Relaxed structures: Ta2Si

Biaxial strain was applied to Ta2Si in the (001) plane. Positive strain is tensile. The atoms and the rest of the lattice relaxed, so that the only stress is the imposed one.

Ta2Si (I4/mcm), relaxed in vdW-DF3-opt2 (Quantum ESPRESSO):
{"group": "I4/mcm", "cell": {"a": 6.16, "c": 5.06}, "sites": [["Si", "4a", 0, 0, 0.25], ["Ta", "8h", 0.1628, 0.3372, 0.5]]}

Ta2Si (I4/mcm), -3% biaxial strain in the (001) plane, relaxed in r2SCAN (our DFT code):
{"group": "I4/mcm", "cell": {"a": 5.986, "c": 5.204}, "sites": [["Si", "4a", 0, 0, 0.25], ["Ta", "8h", 0.1635, 0.3365, 0.5]]}

Ta2Si (I4/mcm), -3% biaxial strain in the (001) plane, relaxed in PBEsol (our DFT code):
{"group": "I4/mcm", "cell": {"a": 5.954, "c": 5.199}, "sites": [["Si", "4a", 0, 0, 0.25], ["Ta", "8h", 0.1632, 0.3368, 0.5]]}

Ta2Si (I4/mcm), -3% biaxial strain in the (001) plane, relaxed in HSE06 (our DFT code):
{"group": "I4/mcm", "cell": {"a": 5.987, "c": 5.196}, "sites": [["Si", "4a", 0, 0, 0.25], ["Ta", "8h", 0.1641, 0.3359, 0.5]]}

Ta2Si (I4/mcm), -1.5% biaxial strain in the (001) plane, relaxed in r2SCAN (our DFT code):
{"group": "I4/mcm", "cell": {"a": 6.079, "c": 5.123}, "sites": [["Si", "4a", 0, 0, 0.25], ["Ta", "8h", 0.1635, 0.3365, 0.5]]}

Ta2Si (I4/mcm), -1.5% biaxial strain in the (001) plane, relaxed in PBEsol (our DFT code):
{"group": "I4/mcm", "cell": {"a": 6.047, "c": 5.117}, "sites": [["Si", "4a", 0, 0, 0.25], ["Ta", "8h", 0.1631, 0.3369, 0.5]]}

Ta2Si (I4/mcm), -1.5% biaxial strain in the (001) plane, relaxed in HSE06 (our DFT code):
{"group": "I4/mcm", "cell": {"a": 6.08, "c": 5.119}, "sites": [["Si", "4a", 0, 0, 0.25], ["Ta", "8h", 0.164, 0.336, 0.5]]}

Ta2Si (I4/mcm), +1.5% biaxial strain in the (001) plane, relaxed in r2SCAN (our DFT code):
{"group": "I4/mcm", "cell": {"a": 6.264, "c": 4.99}, "sites": [["Si", "4a", 0, 0, 0.25], ["Ta", "8h", 0.1638, 0.3362, 0]]}

Ta2Si (I4/mcm), +1.5% biaxial strain in the (001) plane, relaxed in HSE06 (our DFT code):
{"group": "I4/mcm", "cell": {"a": 6.265, "c": 4.979}, "sites": [["Si", "4a", 0, 0, 0.25], ["Ta", "8h", 0.1641, 0.3359, 0]]}

Ta2Si (I4/mcm), +3% biaxial strain in the (001) plane, relaxed in r2SCAN (our DFT code):
{"group": "I4/mcm", "cell": {"a": 6.356, "c": 4.94}, "sites": [["Si", "4a", 0, 0, 0.25], ["Ta", "8h", 0.1641, 0.3359, 0]]}

Ta2Si (I4/mcm), +3% biaxial strain in the (001) plane, relaxed in PBEsol (our DFT code):
{"group": "I4/mcm", "cell": {"a": 6.323, "c": 4.928}, "sites": [["Si", "4a", 0, 0, 0.25], ["Ta", "8h", 0.1634, 0.3366, 0]]}

Ta2Si (I4/mcm), +3% biaxial strain in the (001) plane, relaxed in vdW-DF3-opt2 (Quantum ESPRESSO):
{"group": "I4/mcm", "cell": {"a": 6.345, "c": 4.947}, "sites": [["Si", "4a", 0, 0, 0.25], ["Ta", "8h", 0.1633, 0.3367, 0]]}

Ta2Si (I4/mcm), +3% biaxial strain in the (001) plane, relaxed in HSE06 (our DFT code):
{"group": "I4/mcm", "cell": {"a": 6.358, "c": 4.935}, "sites": [["Si", "4a", 0, 0, 0.25], ["Ta", "8h", 0.1645, 0.3355, 0]]}

Ta2Si (I4/mcm), +3% biaxial strain in the (001) plane, other dimensions held, relaxed in r2SCAN (our DFT code):
{"group": "I4/mcm", "cell": {"a": 6.356, "c": 5.045}, "sites": [["Si", "4a", 0, 0, 0.25], ["Ta", "8h", 0.1645, 0.3355, 0]]}

Ta2Si (I4/mcm), +3% biaxial strain in the (001) plane, other dimensions held, relaxed in PBEsol (our DFT code):
{"group": "I4/mcm", "cell": {"a": 6.323, "c": 5.037}, "sites": [["Si", "4a", 0, 0, 0.25], ["Ta", "8h", 0.1638, 0.3362, 0]]}

Ta2Si (I4/mcm), +3% biaxial strain in the (001) plane, other dimensions held, relaxed in HSE06 (our DFT code):
{"group": "I4/mcm", "cell": {"a": 6.358, "c": 5.04}, "sites": [["Si", "4a", 0, 0, 0.25], ["Ta", "8h", 0.1648, 0.3352, 0]]}
